Relaxed structures: InAlSTe

Biaxial strain was applied to InAlSTe in the (001) plane. Positive strain is tensile. Indices refer to the conventional cell of the ordered crystal (Pm). The atoms and the rest of the lattice relaxed, so that the only stress is the imposed one.

InAlSTe (Pm), -1% biaxial strain in the (001) plane, relaxed in PBEsol:
{"group": "Pm", "cell": {"a": 4.642, "b": 3.999, "c": 10.831, "beta": 90.83}, "sites": [["Al", "1a", 0.1312, 0, 0.1272], ["Al", "1a", 0.9147, 0, 0.9005], ["In", "1b", 0.4316, 0.5, 0.6077], ["In", "1b", 0.6274, 0.5, 0.3662], ["S", "1a", 0.9596, 0, 0.326], ["S", "1b", 0.4059, 0.5, 0.1527], ["Te", "1a", 0.0037, 0, 0.6522], ["Te", "1b", 0.5259, 0.5, 0.8675]]}

InAlSTe (Pm), -0.5% biaxial strain in the (001) plane, relaxed in PBEsol:
{"group": "Pm", "cell": {"a": 4.665, "b": 4.019, "c": 10.803, "beta": 90.87}, "sites": [["Al", "1a", 0.1313, 0, 0.1272], ["Al", "1a", 0.9151, 0, 0.9001], ["In", "1b", 0.4301, 0.5, 0.6078], ["In", "1b", 0.6286, 0.5, 0.3663], ["S", "1a", 0.9563, 0, 0.3256], ["S", "1b", 0.4018, 0.5, 0.1535], ["Te", "1a", 0.0067, 0, 0.6519], ["Te", "1b", 0.5302, 0.5, 0.8675]]}

InAlSTe (Pm), +0.5% biaxial strain in the (001) plane, relaxed in PBEsol:
{"group": "Pm", "cell": {"a": 4.712, "b": 4.06, "c": 10.752, "beta": 90.94}, "sites": [["Al", "1a", 0.1311, 0, 0.1273], ["Al", "1a", 0.9162, 0, 0.8993], ["In", "1b", 0.4281, 0.5, 0.6082], ["In", "1b", 0.6303, 0.5, 0.3665], ["S", "1a", 0.9491, 0, 0.3247], ["S", "1b", 0.3932, 0.5, 0.1551], ["Te", "1a", 0.013, 0, 0.6514], ["Te", "1b", 0.539, 0.5, 0.8677]]}

InAlSTe (Pm), +1% biaxial strain in the (001) plane, relaxed in PBEsol:
{"group": "Pm", "cell": {"a": 4.736, "b": 4.08, "c": 10.727, "beta": 90.97}, "sites": [["Al", "1a", 0.1308, 0, 0.1273], ["Al", "1a", 0.917, 0, 0.8989], ["In", "1b", 0.4274, 0.5, 0.6084], ["In", "1b", 0.6308, 0.5, 0.3665], ["S", "1a", 0.9453, 0, 0.3241], ["S", "1b", 0.3888, 0.5, 0.1559], ["Te", "1a", 0.0164, 0, 0.6511], ["Te", "1b", 0.5435, 0.5, 0.8678]]}

InAlSTe (Pm), +1% biaxial strain in the (001) plane, other dimensions held, relaxed in PBEsol:
{"group": "Pm", "cell": {"a": 4.736, "b": 4.08, "c": 10.776, "beta": 90.92}, "sites": [["Al", "1a", 0.1298, 0, 0.1273], ["Al", "1a", 0.9178, 0, 0.8991], ["In", "1b", 0.4294, 0.5, 0.6086], ["In", "1b", 0.6289, 0.5, 0.3662], ["S", "1a", 0.9438, 0, 0.3236], ["S", "1b", 0.3881, 0.5, 0.1559], ["Te", "1a", 0.0178, 0, 0.6517], ["Te", "1b", 0.5444, 0.5, 0.8676]]}
